Relaxed structures: SnMoS4

Sheets with different numbers of (100) layers were taken from layered SnMoS4, stacked as in the bulk. Indices refer to the conventional cell of the ordered crystal (Cm). Each sheet stands free in vacuum, and its atoms and in-plane lattice relaxed.

A sheet of SnMoS4 (Cm), 1 layer, relaxed in PBE+D3(BJ) (VASP):
6
Lattice="3.2966 0 0 0 6.2436 0 0 0 16.112" pbc="T T F"
S 0 1.861 6.501
S 1.648 5.38 6.53
Mo 0 0.033 8.07
Sn 1.648 3.176 8.07
S 0 1.861 9.639
S 1.648 5.38 9.61

A sheet of SnMoS4 (Cm), 2 layers, relaxed in PBE+D3(BJ) (VASP):
12
Lattice="3.3287 0 0 0 6.2192 0 0 0 21.7167" pbc="T T F"
S 0 1.791 6.42
S 1.664 5.374 6.517
Sn 1.664 3.123 7.909
Mo 0 0.026 8.096
S 0 1.898 9.564
S 1.664 5.346 9.567
S 1.664 0.837 12.173
S 0 4.318 12.19
Mo 1.664 5.217 13.7
Sn 0 2.121 13.774
S 1.664 0.811 15.302
S 0 4.356 15.254
